Orthorhombic In3GaP2Bi2 from first principles

In3GaP2Bi2 was modelled from In3GaP2Sb2 (Amm2; itself made from InP by substitution) by replacing Sb by Bi.

Method
The geometry is from r2SCAN (VASP, 450 eV cutoff) under symmetry constraints. Single-point runs followed with the hybrid CAM-B3LYP (VASP). Values from PBEsol (Quantum ESPRESSO) and the machine-learned potential MACE-MPA-0 follow a separate relaxation.

Computing times, on virtual CPUs of a shared AMD EPYC server
Method | k-points | One run
r2SCAN (VASP) | 8×5×5 | not given
PBEsol (Quantum ESPRESSO) | 8×5×5 | 3.4 min on 16 CPUs
r2SCAN+D4 (VASP) | 8×5×5 | not given
MVS (VASP) | 8×5×5 | not given
CAM-B3LYP (VASP) | 5×3×3 | not given
MACE-MPA-0 | n/a | under 1 s on 1 CPU
One run is the wall time to compute the 8-atom cell from scratch, at fixed geometry with those k-points, plus any analysis of its bands, orbitals and charges, which differs between methods.

Spin-orbit coupling is left out of the properties listed below, though the crystal holds Bi. The formation energy's elemental references include orthorhombic P. CAM-B3LYP is a long-range-corrected hybrid that was made for molecules, and leaves out a solid's screening. CAM-B3LYP typically makes a semiconductor's gap 2.5 eV too wide.

Structure
The crystal is orthorhombic (Amm2). Its primitive cell in POSCAR format:
In3GaP2Bi2
1.0
4.3515 0 0
0 4.3998 6.2926
0 -4.3998 6.2926
P Ga In Bi
2 1 3 2
Direct
0.5 0.6269 0.6269
0.5 0.1157 0.1157
0 0.014 0.014
0 0.516 0.516
0.5 0.4809 0.9859
0.5 0.9859 0.4809
0 0.1224 0.6382
0 0.6382 0.1224

Properties
Property | Method and value
Band gap (eV) | r2SCAN gives 0.00, PBEsol gives 0.00, CAM-B3LYP gives 0.94
Formation energy (eV/atom) | r2SCAN gives −0.124, PBEsol gives 0.001, MACE-MPA-0 gives −0.059
Volume per atom (Å³) | r2SCAN gives 30.12, PBEsol gives 29.74, MACE-MPA-0 gives 31.23
Bulk modulus (GPa) | MACE-MPA-0 gives 45

It has no band gap in r2SCAN.

Stability
At 0 K, MACE-MPA-0 finds no imaginary vibration in a supercell of 16 atoms.